Relaxed structures: In2ZnSiO4

Biaxial strain was applied to In2ZnSiO4 in the (001) plane. Positive strain is tensile. Indices refer to the conventional cell of the ordered crystal (C2/m). The atoms and the rest of the lattice relaxed, so that the only stress is the imposed one.

In2ZnSiO4 (C2/m), +1.5% biaxial strain in the (001) plane, relaxed in r2SCAN (VASP):
{"group": "C2/m", "cell": {"a": 13.144, "b": 2.919, "c": 5.186, "beta": 96.81}, "sites": [["In", "4i", 0.2455, 0.5, 0.7515], ["O", "4i", 0.0736, 0.5, 0.7372], ["O", "4i", 0.0751, 0, 0.158], ["Si", "2b", 0, 0.5, 0], ["Zn", "2c", 0, 0, 0.5]]}

In2ZnSiO4 (C2/m), +1.5% biaxial strain in the (001) plane, relaxed in PBEsol (VASP):
{"group": "C2/m", "cell": {"a": 13.138, "b": 2.916, "c": 5.188, "beta": 96.91}, "sites": [["In", "4i", 0.2454, 0.5, 0.7512], ["O", "4i", 0.0739, 0.5, 0.7361], ["O", "4i", 0.0753, 0, 0.1586], ["Si", "2b", 0, 0.5, 0], ["Zn", "2c", 0, 0, 0.5]]}

In2ZnSiO4 (C2/m), +3% biaxial strain in the (001) plane, relaxed in r2SCAN (VASP):
{"group": "C2/m", "cell": {"a": 13.338, "b": 2.962, "c": 5.148, "beta": 97.14}, "sites": [["In", "4i", 0.2447, 0.5, 0.7515], ["O", "4i", 0.0735, 0.5, 0.7386], ["O", "4i", 0.0745, 0, 0.1612], ["Si", "2b", 0, 0.5, 0], ["Zn", "2c", 0, 0, 0.5]]}

In2ZnSiO4 (C2/m), +3% biaxial strain in the (001) plane, relaxed in PBEsol (VASP):
{"group": "C2/m", "cell": {"a": 13.332, "b": 2.959, "c": 5.148, "beta": 97.26}, "sites": [["In", "4i", 0.2447, 0.5, 0.7512], ["O", "4i", 0.0737, 0.5, 0.7373], ["O", "4i", 0.0747, 0, 0.1616], ["Si", "2b", 0, 0.5, 0], ["Zn", "2c", 0, 0, 0.5]]}

In2ZnSiO4 (C2/m), +4.5% biaxial strain in the (001) plane, relaxed in r2SCAN (VASP):
{"group": "C2/m", "cell": {"a": 13.532, "b": 3.005, "c": 5.11, "beta": 97.21}, "sites": [["In", "4i", 0.2429, 0.5, 0.751], ["O", "4i", 0.0734, 0.5, 0.7392], ["O", "4i", 0.0736, 0, 0.1637], ["Si", "2b", 0, 0.5, 0], ["Zn", "2c", 0, 0, 0.5]]}

In2ZnSiO4 (C2/m), +4.5% biaxial strain in the (001) plane, relaxed in PBEsol (VASP):
{"group": "C2/m", "cell": {"a": 13.526, "b": 3.002, "c": 5.109, "beta": 97.37}, "sites": [["In", "4i", 0.2428, 0.5, 0.7507], ["O", "4i", 0.0736, 0.5, 0.7378], ["O", "4i", 0.0738, 0, 0.164], ["Si", "2b", 0, 0.5, 0], ["Zn", "2c", 0, 0, 0.5]]}

In2ZnSiO4 (C2/m), +4.5% biaxial strain in the (001) plane, other dimensions held, relaxed in r2SCAN (VASP):
{"group": "C2/m", "cell": {"a": 13.532, "b": 3.005, "c": 5.232, "beta": 96.68}, "sites": [["In", "4i", 0.2424, 0.5, 0.7519], ["O", "4i", 0.0724, 0.5, 0.7386], ["O", "4i", 0.0732, 0, 0.1596], ["Si", "2b", 0, 0.5, 0], ["Zn", "2c", 0, 0, 0.5]]}

In2ZnSiO4 (C2/m), +4.5% biaxial strain in the (001) plane, other dimensions held, relaxed in PBEsol (VASP):
{"group": "C2/m", "cell": {"a": 13.526, "b": 3.002, "c": 5.233, "beta": 96.72}, "sites": [["In", "4i", 0.2422, 0.5, 0.7515], ["O", "4i", 0.0726, 0.5, 0.737], ["O", "4i", 0.0733, 0, 0.1598], ["Si", "2b", 0, 0.5, 0], ["Zn", "2c", 0, 0, 0.5]]}
